Mn2AlBi (Pmn21)

Mn2AlBi was modelled from Mn2AlAs (P21; itself made from CoSi by substitution) by replacing As by Bi.

Our DFT code relaxed the cell in PBE, with our DFT code's soft PAW datasets, plane waves to 420 eV, Gaussian smearing of 0.1 eV. That geometry also served for LAK (VASP). A copy was also relaxed with the machine-learned potential PET-OMat-S.

Computing times, on virtual CPUs of a shared Intel Xeon (Granite Rapids) server
Method | k-points | One run
PBE (our DFT code) | 8×8×8 | 75 s on 12 CPUs
LAK (VASP) | 8×8×8 | not given
PET-OMat-S | n/a | under 1 s on 1 CPU
One run is the wall time to compute the 8-atom cell from scratch, at fixed geometry with those k-points, plus any analysis of its bands, orbitals and charges, which differs between methods.

An atom moved by 1.0 Å as the cell relaxed, so its bonds may not be those that it was built with. The cell's proportions changed by 46% as it relaxed. The formation energy's elemental references include antiferromagnetic fcc Mn. Bulk Mn2AlBi was computed with parallel spins. At its relaxed geometry under PBE, the lower of two antiparallel starts ends about 40 meV per magnetic atom higher, and no other order was tried.

data_Mn2AlBi
_symmetry_space_group_name_H-M 'Pmn21'
_symmetry_Int_Tables_number 31
_cell_length_a 4.28
_cell_length_b 6.102
_cell_length_c 5.448
_cell_angle_alpha 90
_cell_angle_beta 90
_cell_angle_gamma 90
loop_
_atom_site_label
_atom_site_fract_x
_atom_site_fract_y
_atom_site_fract_z
Al1 0 0.0912 0.6101
Mn1 0 0.1415 0.1215
Mn2 0 0.7493 0.8885
Bi1 0 0.5966 0.38

At 0 K, PET-OMat-S finds it unstable, with imaginary vibration in a supercell of 64 atoms (down to 31i cm⁻¹). In PBE it is unstable against its elements.

Property | Method and value
Formation energy (eV/atom) | PBE gives 0.201, PET-OMat-S gives 0.185
Spin moment per atom (μB) | PBE gives 1.43, LAK gives 1.79
Volume per atom (Å³) | PBE gives 17.78, PET-OMat-S gives 17.43
Bulk modulus (GPa) | PET-OMat-S gives 52

It has no band gap in PBE, and the states at the Fermi level are mainly Mn d.